Relaxed structures: HfCoPt2

In HfCoPt2, a fraction x of the Co atoms was replaced by Fe. Every composition used one cell of 12 atoms with 3 of these sites, and the atoms and the lattice relaxed.

HfCoPt2 (P4/mmm), spin-polarized, relaxed in r2SCAN:
{"group": "P4/mmm", "cell": {"a": 3.909, "c": 3.944}, "sites": [["Co", "1c", 0.5, 0.5, 0], ["Hf", "1a", 0, 0, 0], ["Pt", "2e", 0, 0.5, 0.5]]}

HfCoPt2 (started in P4/mmm), spin-polarized, relaxed in HSE06 (doubtful):
{"group": "C2/m", "cell": {"a": 5.578, "b": 5.578, "c": 3.946, "beta": 90.02}, "sites": [["Co", "2b", 0, 0.5, 0], ["Hf", "2a", 0, 0, 0], ["Pt", "4f", 0.25, 0.25, 0.5]]}

HfCoPt2 (started in P4/mmm), spin-polarized, relaxed in HISS (doubtful):
{"group": "C2/m", "cell": {"a": 5.58, "b": 5.581, "c": 3.932, "beta": 90.08}, "sites": [["Co", "2b", 0, 0.5, 0], ["Hf", "2a", 0, 0, 0], ["Pt", "4f", 0.25, 0.25, 0.5]]}

Hf3FeCo2Pt6 (C2/m), spin-polarized, relaxed in PBEsol (doubtful: it relaxed to a cell whose proportions differ from the given one's by over 8%):
{"group": "C2/m", "cell": {"a": 9.576, "b": 5.494, "c": 6.752, "beta": 90.51}, "sites": [["Co", "4i", 0.1672, 0, 0.8318], ["Fe", "2d", 0, 0.5, 0.5], ["Hf", "2c", 0, 0, 0.5], ["Hf", "4i", 0.1699, 0.5, 0.8376], ["Pt", "4f", 0.25, 0.25, 0.5], ["Pt", "8j", 0.0813, 0.2499, 0.1675]]}

Hf3FeCo2Pt6 (C2/m), spin-polarized, relaxed in HSE06 (doubtful):
{"group": "C2/m", "cell": {"a": 9.685, "b": 5.613, "c": 6.867, "beta": 90.33}, "sites": [["Co", "4i", 0.1676, 0.5, 0.1696], ["Fe", "2c", 0, 0, 0.5], ["Hf", "2d", 0, 0.5, 0.5], ["Hf", "4i", 0.1692, 0, 0.1633], ["Pt", "4f", 0.25, 0.25, 0.5], ["Pt", "8j", 0.0826, 0.2503, 0.8338]]}

Hf3FeCo2Pt6 (C2/m), spin-polarized, relaxed in HISS (doubtful):
{"group": "C2/m", "cell": {"a": 9.686, "b": 5.614, "c": 6.859, "beta": 90.38}, "sites": [["Co", "4i", 0.1673, 0.5, 0.1692], ["Fe", "2c", 0, 0, 0.5], ["Hf", "2d", 0, 0.5, 0.5], ["Hf", "4i", 0.1684, 0, 0.164], ["Pt", "4f", 0.25, 0.25, 0.5], ["Pt", "8j", 0.083, 0.2505, 0.8341]]}

Hf3Fe2CoPt6 (C2/m), spin-polarized, relaxed in PBEsol (doubtful: it relaxed to a cell whose proportions differ from the given one's by over 8%):
{"group": "C2/m", "cell": {"a": 9.59, "b": 5.506, "c": 6.763, "beta": 90.52}, "sites": [["Co", "2b", 0, 0.5, 0], ["Fe", "4i", 0.1664, 0, 0.3361], ["Hf", "2a", 0, 0, 0], ["Hf", "4i", 0.1643, 0.5, 0.3302], ["Pt", "4e", 0.25, 0.25, 0], ["Pt", "8j", 0.0846, 0.2503, 0.6663]]}

Hf3Fe2CoPt6 (C2/m), spin-polarized, relaxed in HISS (doubtful):
{"group": "C2/m", "cell": {"a": 9.702, "b": 5.63, "c": 6.876, "beta": 90.48}, "sites": [["Co", "2b", 0, 0.5, 0], ["Fe", "4i", 0.1662, 0, 0.6644], ["Hf", "2a", 0, 0, 0], ["Hf", "4i", 0.165, 0.5, 0.6694], ["Pt", "4e", 0.25, 0.25, 0], ["Pt", "8j", 0.0836, 0.2506, 0.3324]]}

HfFePt2 (P4/mmm), spin-polarized, relaxed in r2SCAN:
{"group": "P4/mmm", "cell": {"a": 3.952, "c": 3.953}, "sites": [["Fe", "1c", 0.5, 0.5, 0], ["Hf", "1a", 0, 0, 0], ["Pt", "2e", 0, 0.5, 0.5]]}

HfFePt2 (started in P4/mmm), spin-polarized, relaxed in PBEsol (doubtful: it relaxed to a cell whose proportions differ from the given one's by over 8%):
{"group": "C2/m", "cell": {"a": 5.515, "b": 5.516, "c": 3.933, "beta": 90.01}, "sites": [["Fe", "2b", 0, 0.5, 0], ["Hf", "2a", 0, 0, 0], ["Pt", "4f", 0.25, 0.25, 0.5]]}

HfFePt2 (started in P4/mmm), spin-polarized, relaxed in HSE06:
{"group": "C2/m", "cell": {"a": 5.653, "b": 5.653, "c": 3.95, "beta": 90.02}, "sites": [["Fe", "2b", 0, 0.5, 0], ["Hf", "2a", 0, 0, 0], ["Pt", "4f", 0.25, 0.25, 0.5]]}

HfFePt2 (started in P4/mmm), spin-polarized, relaxed in HISS (doubtful):
{"group": "C2/m", "cell": {"a": 5.649, "b": 5.65, "c": 3.952, "beta": 90.04}, "sites": [["Fe", "2b", 0, 0.5, 0], ["Hf", "2a", 0, 0, 0], ["Pt", "4f", 0.25, 0.25, 0.5]]}
